Relaxed structures: Ti3V2CrC6

In Ti3V2CrC6, one Ti atom in 6 (site 1 of 2) was replaced by Sc or Hf. All runs used one cell of 24 atoms, in which the atoms and the lattice relaxed.

Ti3V2CrC6 (C2/m), relaxed in PBEsol:
{"group": "C2/m", "cell": {"a": 15.34, "b": 2.954, "c": 5.142, "beta": 109.43}, "sites": [["C", "4i", 0.0813, 0.5, 0.2376], ["C", "4i", 0.0837, 0, 0.7595], ["C", "4i", 0.2487, 0, 0.2403], ["Cr", "2a", 0, 0, 0], ["Ti", "2d", 0, 0.5, 0.5], ["Ti", "4i", 0.1658, 0, 0.4995], ["V", "4i", 0.1652, 0.5, 0.9995]]}

Ti3V2CrC6 (started in C2/m), relaxed in HSE06:
{"group": "P-1", "cell": {"a": 2.95, "b": 5.156, "c": 7.808, "alpha": 109.27, "beta": 100.87, "gamma": 90.02}, "sites": [["C", "2i", 0.0842, 0.4098, 0.1684], ["C", "2i", 0.2479, 0.2573, 0.4958], ["C", "2i", 0.4181, 0.0753, 0.8365], ["Cr", "1a", 0, 0, 0], ["Ti", "1e", 0.5, 0.5, 0], ["Ti", "2i", 0.1656, 0.8301, 0.3313], ["V", "2i", 0.3369, 0.6739, 0.6735]]}

Sc substituting for Ti (site 1 of 2) in Ti3V2CrC6 (C2/m), 1 in 6, spin-polarized, relaxed in PBEsol:
24
Lattice="0.0002 5.9344 -0.0007 1.7155 2.9678 -4.8798 -7.7054 -1.4838 0.0051" pbc="T T T"
Cr -5.98 4.449 -4.867
V -0.84 4.452 -4.872
V -0.834 7.417 -4.873
C -5.137 2.971 -3.709
C 0.053 2.968 -3.737
C -2.591 4.484 -3.737
C -5.144 5.931 -3.708
C 0.01 5.935 -3.706
C -2.593 7.386 -3.736
Ti -4.3 1.481 -2.439
Ti -6.84 2.972 -2.443
Sc -1.697 2.967 -2.43
Ti -4.299 4.454 -2.438
Ti -6.839 5.93 -2.44
Ti -1.7 5.935 -2.435
C -3.419 0.001 -1.17
C -6.01 1.479 -1.178
C -6 4.455 -1.179
C -0.822 1.448 -1.125
C -3.461 2.966 -1.14
C -0.822 4.487 -1.125
V -5.165 0.001 -0.004
V -5.183 2.967 -0.007
Cr -7.675 4.453 0.004

Sc substituting for Ti (site 1 of 2) in Ti3V2CrC6 (C2/m), 1 in 6, spin-polarized, relaxed in HSE06 (doubtful):
24
Lattice="0 6.0091 0.0002 1.7251 3.0044 -4.895 -7.7472 -1.5023 0.0055" pbc="T T T"
Cr -6.001 1.502 -4.882
V -3.511 3.005 -4.883
Cr -6.022 4.506 -4.885
V -3.506 6.01 -4.879
C -2.623 4.546 -3.756
C -2.625 7.472 -3.756
C -5.125 3.008 -3.686
C 0.041 3.005 -3.742
C -5.137 6.006 -3.681
C -0.004 6.009 -3.711
Sc -1.724 3.004 -2.466
Ti -1.725 6.009 -2.464
Ti -4.306 1.498 -2.427
Ti -6.879 3.009 -2.441
Ti -4.303 4.512 -2.427
Ti -6.881 6.004 -2.443
C -3.424 0.001 -1.167
C -6.028 1.496 -1.186
C -0.871 1.462 -1.162
C -6.017 4.512 -1.186
C -0.868 4.546 -1.162
C -3.471 3.004 -1.133
V -2.513 1.495 -0.016
V -2.512 4.512 -0.016

Hf substituting for Ti (site 1 of 2) in Ti3V2CrC6 (C2/m), 1 in 6, spin-polarized, relaxed in PBEsol (doubtful):
24
Lattice="0.0004 5.9636 0.0002 1.7209 2.9817 -4.8839 -7.7228 -1.4914 0.0072" pbc="T T T"
Cr -5.981 4.471 -4.853
V -0.826 4.469 -4.88
V -0.826 7.455 -4.879
C -5.145 2.987 -3.709
C 0.06 2.982 -3.736
C -2.598 4.508 -3.736
C -5.153 5.958 -3.708
C 0.015 5.963 -3.708
C -2.601 7.419 -3.735
Ti -4.318 1.484 -2.442
Ti -6.844 2.992 -2.437
Hf -1.699 2.981 -2.435
Ti -4.312 4.481 -2.434
Ti -6.847 5.952 -2.438
Ti -1.706 5.963 -2.445
C -3.429 0 -1.171
C -6.021 1.486 -1.174
C -6.013 4.477 -1.174
C -0.825 1.449 -1.132
C -3.471 2.981 -1.142
C -0.823 4.513 -1.132
V -5.194 0.002 -0.008
V -5.193 2.981 -0.001
Cr -7.713 4.474 0.003
